Relaxed structures: In2AlP2Sb

One point defect at a time was put into In2AlP2Sb: Al vacancy; In vacancy. The perfect cell has 24 atoms. Its lattice was held, and the atoms relaxed.

In2AlP2Sb (P-3m1), relaxed in PBEsol (VASP):
{"group": "P-3m1", "cell": {"a": 3.78, "c": 10.233}, "sites": [["Al", "1a", 0, 0, 0], ["In", "2d", "1/3", "2/3", 0.2872], ["P", "2d", "1/3", "2/3", 0.8673], ["Sb", "1b", 0, 0, 0.5]]}

In2AlP2Sb (P-3m1), relaxed in LDA (SIESTA):
{"group": "P-3m1", "cell": {"a": 3.778, "c": 10.137}, "sites": [["Al", "1a", 0, 0, 0], ["In", "2d", "1/3", "2/3", 0.288], ["P", "2d", "1/3", "2/3", 0.8667], ["Sb", "1b", 0, 0, 0.5]]}

A neutral Al vacancy in In2AlP2Sb (P-3m1), 24-atom cell, relaxed in r2SCAN (VASP):
{"group": "P-3m1", "cell": {"a": 7.64, "c": 10.201}, "sites": [["Al", "3e", 0, 0.5, 0], ["In", "2d", "1/3", "2/3", 0.7137], ["In", "6i", 0.1632, 0.3263, 0.2783], ["P", "2d", "1/3", "2/3", 0.1321], ["P", "6i", 0.1746, 0.3492, 0.8593], ["Sb", "1b", 0, 0, 0.5], ["Sb", "3f", 0, 0.5, 0.5]]}

A neutral Al vacancy in In2AlP2Sb (P-3m1), 24-atom cell, relaxed in PBEsol (VASP):
{"group": "P-3m1", "cell": {"a": 7.561, "c": 10.233}, "sites": [["Al", "3e", 0, 0.5, 0], ["In", "2d", "1/3", "2/3", 0.7157], ["In", "6i", 0.1637, 0.3274, 0.279], ["P", "2d", "1/3", "2/3", 0.1312], ["P", "6i", 0.1731, 0.3462, 0.8624], ["Sb", "1b", 0, 0, 0.5], ["Sb", "3f", 0, 0.5, 0.5]]}

A neutral Al vacancy in In2AlP2Sb (P-3m1), 24-atom cell, relaxed in LDA (SIESTA):
{"group": "P-3m1", "cell": {"a": 7.556, "c": 10.137}, "sites": [["Al", "3e", 0, 0.5, 0], ["In", "2d", "1/3", "2/3", 0.715], ["In", "6i", 0.1637, 0.3274, 0.2798], ["P", "2d", "1/3", "2/3", 0.1318], ["P", "6i", 0.1731, 0.3461, 0.8622], ["Sb", "1b", 0, 0, 0.5], ["Sb", "3f", 0, 0.5, 0.5]]}

A neutral In vacancy in In2AlP2Sb (P-3m1), 24-atom cell, relaxed in r2SCAN (VASP):
{"group": "P3m1", "cell": {"a": 7.64, "c": 10.201}, "sites": [["Al", "1a", 0, 0, 0.9955], ["Al", "3d", 0.0009, 0.5004, 0.9866], ["In", "1c", "2/3", "1/3", 0.3056], ["In", "3d", 0.1676, 0.3352, 0.2762], ["In", "3d", 0.3224, 0.1612, 0.7119], ["P", "1b", "1/3", "2/3", 0.1273], ["P", "1c", "2/3", "1/3", 0.8576], ["P", "3d", 0.16, 0.3201, 0.8767], ["P", "3d", 0.3471, 0.1736, 0.1394], ["Sb", "1a", 0, 0, 0.4869], ["Sb", "3d", 0.0619, 0.531, 0.5138]]}

A neutral In vacancy in In2AlP2Sb (P-3m1), 24-atom cell, relaxed in PBEsol (VASP):
{"group": "P3m1", "cell": {"a": 7.561, "c": 10.233}, "sites": [["Al", "1c", "2/3", "1/3", 0.9997], ["Al", "3d", 0.1676, 0.3352, 0.9875], ["In", "1b", "1/3", "2/3", 0.3083], ["In", "3d", 0.3299, 0.1649, 0.2766], ["In", "3d", 0.5058, 0.0115, 0.7121], ["P", "1a", 0, 0, 0.1243], ["P", "1b", "1/3", "2/3", 0.8568], ["P", "3d", 0.0148, 0.5074, 0.1374], ["P", "3d", 0.3454, 0.1727, 0.8765], ["Sb", "1c", "2/3", "1/3", 0.4852], ["Sb", "3d", 0.1375, 0.2749, 0.514]]}

A neutral In vacancy in In2AlP2Sb (P-3m1), 24-atom cell, relaxed in LDA (SIESTA):
{"group": "P3m1", "cell": {"a": 7.556, "c": 10.137}, "sites": [["Al", "1c", "2/3", "1/3", 0], ["Al", "3d", 0.168, 0.3359, 0.9869], ["In", "1b", "1/3", "2/3", 0.3112], ["In", "3d", 0.3295, 0.1647, 0.2774], ["In", "3d", 0.5056, 0.0112, 0.7104], ["P", "1a", 0, 0, 0.1247], ["P", "1b", "1/3", "2/3", 0.8558], ["P", "3d", 0.0157, 0.5078, 0.1384], ["P", "3d", 0.3461, 0.173, 0.8761], ["Sb", "1c", "2/3", "1/3", 0.4842], ["Sb", "3d", 0.1394, 0.2789, 0.5144]]}
